Computed properties of BiSb5Se2Te7 (Cm)

The starting structure is that of Sb2Te3 (R-3m), with 2/9 of the Te replaced by Se and 1/6 of the Sb replaced by Bi in one ordered arrangement.

Structure relaxed by r2SCAN+D3(BJ) in the program VASP. Also run on that structure: the hybrid HSE06@PBE (GPAW). Relaxed separately: rev-vdW-DF2 (VASP) and the machine-learned potential SevenNet-l3i5+D3(BJ).

Computing times, on virtual CPUs of a shared Intel Xeon server
Method | k-points | One run
r2SCAN+D3(BJ) (VASP) | 6×6×6 | not given
rev-vdW-DF2 (VASP) | 6×6×6 | not given
r2SCAN+rVV10 (VASP) | 6×6×6 | not given
HSE06@PBE (GPAW) | 3×3×3 | 14 min on 8 CPUs
SevenNet-l3i5+D3(BJ) | n/a | under 1 s on 1 CPU
One run is the wall time to compute the 15-atom cell from scratch, at fixed geometry with those k-points, plus any analysis of its bands, orbitals and charges, which differs between methods.

Spin-orbit coupling is left out of the properties listed below, though the crystal holds Bi and Te.

The crystal is monoclinic (Cm). Its primitive cell in extended XYZ format, in Å:
15
Lattice="0 -4.2423 0 -10.3442 2.1212 -0.0453 -1.3113 2.1212 -10.9601" pbc="T T T"
Se -7.217 -2.121 -2.986
Se -0.893 0 -7.314
Sb -8.534 0 -1.557
Sb -2.554 -2.121 -5.955
Sb -8.901 2.121 -5.118
Sb -3.051 0 -9.454
Sb -9.502 0 -8.688
Te -3.831 -2.121 -0.643
Te -10.259 -2.121 -0.083
Te -7.381 0 -6.557
Te -4.18 0 -4.596
Te -10.75 0 -3.718
Te -7.967 2.121 -10.119
Te -4.619 2.121 -8.103
Bi -2.295 0 -2.192

Bi has 6 Te at 3.04 to 3.21 Å.

Property | r2SCAN+D3(BJ) | HSE06@PBE | rev-vdW-DF2 | SevenNet-l3i5+D3(BJ)
Band gap (eV) | 0.27 | 0.36 | 0.08 | n/a
Formation energy (eV/atom) | −0.178 | n/a | −0.167 | −0.185
Volume per atom (Å³) | 32.05 | n/a | 31.97 | 30.66
Bulk modulus (GPa) | n/a | n/a | n/a | 36

At 0 K, SevenNet-l3i5+D3(BJ) finds no imaginary vibration in a supercell of 60 atoms.